MgTiAuZn (F-43m)

MgTiAuZn was modelled from MgZrAuAg (F-43m) by replacing Ag by Zn, then replacing Zr by Ti.

Method
Structure relaxed by r2SCAN in our DFT code. Relaxed separately: the hybrid HSE06 (our DFT code), PBEsol (VASP) and PBEsol+SOC (our DFT code).

Computing times, on virtual CPUs of a shared AMD EPYC server
Method | k-points | One run
r2SCAN (our DFT code) | 9×9×9 | 20 s on 1 CPU
r2SCAN (GPAW) | 9×9×9 | not given
PBEsol (VASP) | 9×9×9 | not given
PBEsol+SOC (our DFT code) | 9×9×9 | 19 s on 1 CPU
MS-PBEl (VASP) | 9×9×9 | not given
MS2 (GPAW) | 9×9×9 | not given
HSE06 (our DFT code) | 7×7×7 | 45 s on 2 CPUs
RPA@r2SCAN (VASP) | n/a | not given
PBEsol+DMFT (w2dynamics) | 16×16×16 | not given
One run is the wall time to compute the 4-atom cell from scratch, at fixed geometry with those k-points, plus any analysis of its bands, orbitals and charges, which differs between methods. The RPA's time for a cell covers about twenty starts of its program, on the primitive cell and several k-meshes, which count as one run. DMFT's k-points and times are for primitive cells, which can have fewer atoms, and one run covers its bands and all the iterations of its loop.

The Fermi velocity is from interpolated bands, which at times puts it 10 to 20% too low. HSE06 tends to make a metal's bands too wide and its moments too large, so a GGA is often nearer to measurement. The density of states is a broadened average over interpolated bands, and can be 20% or more from the value at the Fermi level itself.

Properties
Property | r2SCAN | HSE06 | PBEsol | PBEsol+SOC
Formation energy (eV/atom) | −0.346 | −0.296 | −0.341 | −0.354
Volume per atom (Å³) | 16.47 | 16.59 | 16.20 | 16.14
Bulk modulus (GPa) | n/a | 108 | 113 | 114
Density of states at E_F (states/eV per atom) | 0.49 | 0.39 | 0.54 | 0.52
Shear modulus (GPa) | n/a | 46 | 46 | 47
Debye temperature from elasticity (K) | n/a | 306 | 306 | 308
Highest phonon at Γ (cm⁻¹) | 270 | 269 | 272 | 273
Mean Fermi velocity (10⁵ m/s) | 4.2 | 5.2 | 3.9 | 3.9

It has no band gap in r2SCAN, and the states at the Fermi level are mainly Ti d. It has none in HSE06 either. Dynamical mean-field theory (PBEsol+DMFT in w2dynamics; U = 3.7 eV and J = 0.57 eV on Ti d) describes the paramagnet at 600 K. Such results depend on U and J. The paramagnet is a Fermi liquid. It has a mass enhancement of 1.2 and no large unscreened d moment.

Stability
At 0 K, r2SCAN finds no imaginary vibration at the zone centre. The RPA's numerical error is about 5 meV per atom in a crystal with a clear gap and 15 in one without, or at times three times that, so it doesn't resolve smaller differences. In RPA@r2SCAN (VASP), at the r2SCAN geometry, this crystal's formation energy from the elements is −0.310 eV/atom.

Structure
The crystal is cubic, F-43m (No. 216), with a = 6.412 Å. Its sites are Mg 4a (0, 0, 0); Ti 4b (0, 0, 1/2); Zn 4c (1/4, 1/4, 1/4); Au 4d (1/4, 1/4, 3/4).